Relaxed structures: La2AgCu3As4

One point defect at a time was put into La2AgCu3As4: As vacancy (site 1 of 3); As vacancy (site 3 of 3); La vacancy. The perfect cell has 30 atoms. Its lattice was held, and the atoms relaxed.

A neutral As vacancy (site 1 of 3) in La2AgCu3As4 (P-4m2), 30-atom cell, relaxed in r2SCAN:
{"group": "C222", "cell": {"a": 6.254, "b": 18.761, "c": 9.872}, "sites": [["Ag", "2b", 0, 0.5, 0], ["Ag", "4g", 0, 0.1663, 0], ["As", "2d", 0, 0, 0.5], ["As", "4h", 0, 0.1689, 0.5], ["As", "4h", 0, 0.3479, 0.5], ["As", "4k", 0.25, 0.25, 0.8528], ["As", "8l", 0.2483, 0.4175, 0.1481], ["Cu", "2a", 0, 0, 0], ["Cu", "4g", 0, 0.3319, 0], ["Cu", "4k", 0.25, 0.25, 0.6102], ["Cu", "8l", 0.2332, 0.0823, 0.3877], ["La", "4k", 0.25, 0.25, 0.2699], ["La", "8l", 0.2488, 0.4164, 0.7368]]}

A neutral As vacancy (site 1 of 3) in La2AgCu3As4 (P-4m2), 30-atom cell, relaxed in PBEsol:
{"group": "C222", "cell": {"a": 6.173, "b": 18.519, "c": 9.774}, "sites": [["Ag", "2b", 0, 0.5, 0], ["Ag", "4g", 0, 0.1659, 0], ["As", "2d", 0, 0, 0.5], ["As", "4h", 0, 0.1663, 0.5], ["As", "4h", 0, 0.3433, 0.5], ["As", "4k", 0.25, 0.25, 0.8546], ["As", "8l", 0.248, 0.4175, 0.1476], ["Cu", "2a", 0, 0, 0], ["Cu", "4g", 0, 0.3328, 0], ["Cu", "4k", 0.25, 0.25, 0.6111], ["Cu", "8l", 0.2436, 0.0807, 0.3882], ["La", "4k", 0.25, 0.25, 0.2655], ["La", "8l", 0.2498, 0.4163, 0.7394]]}

A neutral As vacancy (site 3 of 3) in La2AgCu3As4 (P-4m2), 30-atom cell, relaxed in r2SCAN:
29
Lattice="4.422 -4.422 0 4.422 8.8439 0 0 0 9.8719" pbc="T T T"
Cu 4.422 0 0.022
Ag 2.211 2.211 0.047
Cu 4.416 -4.299 0.085
Cu 4.427 4.299 0.085
As 2.194 -0.098 1.383
As 6.65 0.098 1.383
As 6.633 4.422 1.372
La 4.36 -2.199 2.583
La 4.484 2.199 2.583
La 4.422 6.633 2.632
Cu 2.175 -0.001 3.819
Cu 2.247 4.423 3.819
Cu 6.633 4.422 3.832
As 4.422 0 4.915
As 2.211 2.211 4.927
As 6.671 2.198 5.008
As 4.431 4.442 5
As 6.595 6.646 5.008
As 4.413 8.824 5
Cu 4.427 -2.192 6.095
Cu 4.417 2.192 6.095
Cu 4.422 6.633 6.211
La 6.58 -0.092 7.31
La 2.264 0.092 7.31
La 6.633 4.422 7.258
As 4.24 -2.216 8.521
As 4.604 2.216 8.521
Ag 7.435 2.209 9.468
Ag 5.831 6.634 9.468

A neutral As vacancy (site 3 of 3) in La2AgCu3As4 (P-4m2), 30-atom cell, relaxed in PBEsol:
29
Lattice="4.3649 -4.3649 0 4.3649 8.7298 0 0 0 9.774" pbc="T T T"
Cu 4.365 0 0.023
Ag 2.182 2.182 0.047
Cu 4.371 -4.246 0.068
Cu 4.359 4.246 0.068
As 2.17 -0.112 1.345
As 6.56 0.112 1.345
As 6.547 4.365 1.323
La 4.31 -2.172 2.533
La 4.42 2.172 2.533
La 4.365 6.547 2.567
Cu 2.143 -0.007 3.759
Cu 2.222 4.372 3.759
Cu 6.547 4.365 3.766
As 4.365 0 4.861
As 2.182 2.182 4.874
As 6.599 2.172 4.966
As 4.377 4.4 4.954
As 6.496 6.558 4.966
As 4.353 8.695 4.954
Cu 4.367 -2.165 6.048
Cu 4.363 2.165 6.048
Cu 4.365 6.547 6.299
La 6.547 4.365 7.211
La 2.231 0.098 7.266
La 2.134 4.267 7.266
As 4.169 -2.183 8.453
As 4.561 2.183 8.453
Ag 7.322 2.185 9.361
Ag 5.772 6.544 9.361

A neutral La vacancy in La2AgCu3As4 (P-4m2), 30-atom cell, relaxed in r2SCAN:
29
Lattice="4.422 -4.422 0 4.422 8.8439 0 0 0 9.8719" pbc="T T T"
Cu 4.422 0 0.019
Cu 4.428 4.557 0.098
Cu 4.416 8.709 0.098
Ag 6.91 2.171 0.162
Ag 6.356 6.673 0.162
As 6.584 -0.053 1.416
As 2.26 0.053 1.416
As 6.633 4.422 1.379
La 4.365 -2.264 2.467
La 4.479 2.264 2.467
Cu 2.208 0.004 3.804
Cu 2.214 4.418 3.804
Cu 6.633 4.422 3.767
As 4.41 -4.399 4.894
As 2.228 -2.222 4.884
As 4.422 0 4.949
As 6.616 2.222 4.884
As 4.434 4.399 4.894
As 2.211 2.211 4.958
Cu 4.422 6.633 5.938
Cu 4.402 -2.224 6.08
Cu 4.442 2.224 6.08
La 2.196 -0.023 7.345
La 2.226 4.445 7.345
La 6.633 4.422 7.384
As 4.422 6.633 8.304
As 4.341 -2.222 8.482
As 4.502 2.222 8.482
Ag 2.211 2.211 9.803

A neutral La vacancy in La2AgCu3As4 (P-4m2), 30-atom cell, relaxed in PBEsol:
29
Lattice="4.3649 -4.3649 0 4.3649 8.7298 0 0 0 9.774" pbc="T T T"
Cu 4.365 0 0.023
Ag 6.719 2.148 0.096
Cu 4.364 4.469 0.057
Ag 6.376 6.582 0.096
Cu 4.366 8.626 0.057
As 2.213 0.038 1.397
As 6.516 -0.038 1.397
As 6.547 4.365 1.353
La 4.323 -2.225 2.455
La 4.407 2.225 2.455
Cu 6.547 4.365 3.712
Cu 2.183 0.006 3.757
Cu 2.182 4.359 3.757
As 6.542 2.194 4.841
As 4.378 4.355 4.849
As 8.716 4.375 4.849
As 6.552 6.535 4.841
As 4.365 0 4.905
As 2.182 2.182 4.913
Cu 4.365 6.547 5.947
Cu 4.341 -2.2 6.034
Cu 4.389 2.2 6.034
La 2.167 -0.017 7.276
La 2.198 4.382 7.276
La 6.547 4.365 7.302
As 4.365 6.547 8.283
As 4.301 -2.202 8.41
As 4.429 2.202 8.41
Ag 2.182 2.182 9.73
